Relaxed structures: K2SnCl6

In K2SnCl6, one K atom in 8 was replaced by Na or Cs. All runs used one cell of 36 atoms, in which the atoms and the lattice relaxed.

K2SnCl6 (P21/c), relaxed in PBEsol (VASP):
{"group": "P2_1/c", "cell": {"a": 7.03, "b": 7.248, "c": 12.102, "beta": 124.97}, "sites": [["Cl", "4e", 0.1771, 0.0063, 0.2423], ["Cl", "4e", 0.2248, 0.7225, 0.0299], ["Cl", "4e", 0.3154, 0.1947, 0.0347], ["K", "4e", 0.2664, 0.0595, 0.7507], ["Sn", "2a", 0, 0, 0]]}

Na substituting for K in K2SnCl6 (P21/c), 1 in 8, relaxed in PBEsol (VASP):
36
Lattice="6.9886 7.3045 0.0323 -6.9924 7.3081 0.0057 -6.9163 0.0276 9.8589" pbc="T T T"
Sn -0.005 14.597 0.053
Cl 1.339 2.025 0.332
Cl -4.975 5.937 0.368
Cl 1.972 5.933 0.368
Cl 1.423 9.361 0.366
K 0.145 4.193 2.42
Cl -7.421 7.219 2.427
Cl -0.497 7.316 2.373
K -3.625 7.827 2.475
K 3.419 7.768 2.5
K 0.148 11.406 2.484
Cl -2.937 3.583 2.61
Cl -3.016 10.948 2.589
Cl -5.518 9.586 4.524
Cl 2.115 5.721 4.596
Cl 1.564 9.571 4.624
Cl -4.699 5.687 4.674
Sn -3.421 3.621 5.003
Sn -3.552 11.002 4.971
Cl -9.103 8.87 5.322
Cl -2.194 8.988 5.322
Cl -1.369 4.901 5.45
Cl -8.569 5.086 5.382
Na -7.009 10.199 7.041
Cl -4.189 11.041 7.326
K -7.073 3.217 7.423
Cl -3.943 3.675 7.38
K -3.221 6.785 7.458
K -10.395 6.867 7.453
Cl 0.487 7.424 7.502
Cl -6.347 7.484 7.451
Cl -8.81 8.853 9.398
Cl -8.26 5.409 9.493
Cl -1.92 8.72 9.584
Cl -8.219 12.586 9.581
Sn -6.883 7.421 9.842

Cs substituting for K in K2SnCl6 (P21/c), 1 in 8, relaxed in PBEsol (VASP):
36
Lattice="7.0777 7.157 -0.0145 -7.113 7.1903 -0.0147 -7.0388 -0.0022 10.0447" pbc="T T T"
Sn -0.023 0.062 0.034
Sn -0.017 7.095 0.025
Cl 1.456 1.999 0.194
Cl -5.226 5.739 0.329
Cl 1.948 5.669 0.34
Cl 1.386 9.081 0.346
Cl -0.434 7.026 2.427
Cl -7.479 7.334 2.438
Cl -3.215 3.522 2.543
K 0.036 3.824 2.496
K -3.604 7.508 2.484
K 3.455 7.476 2.483
K 0.084 11.179 2.521
Cl -3.109 10.724 2.571
Cl -5.015 5.586 4.681
Cl -5.421 9.296 4.682
Cl 1.538 9.317 4.692
Cl -4.919 12.71 4.786
Sn -3.586 3.612 4.956
Sn -3.467 10.743 4.983
Cl -2.167 1.629 5.244
Cl -1.661 5.109 5.159
Cl -2.058 8.754 5.225
Cl -8.6 5.049 5.279
Cl -3.919 3.699 7.38
Cl -3.749 10.752 7.416
K -7.137 3.234 7.485
K -10.513 6.805 7.526
K -3.443 6.883 7.515
Cs -7.145 10.568 7.542
Cl 0.382 7.121 7.642
Cl -6.638 7.126 7.659
Cl -1.905 8.687 9.702
Cl -8.462 5.112 9.766
Cl -9.036 8.518 9.761
Cl -8.616 12.492 9.94
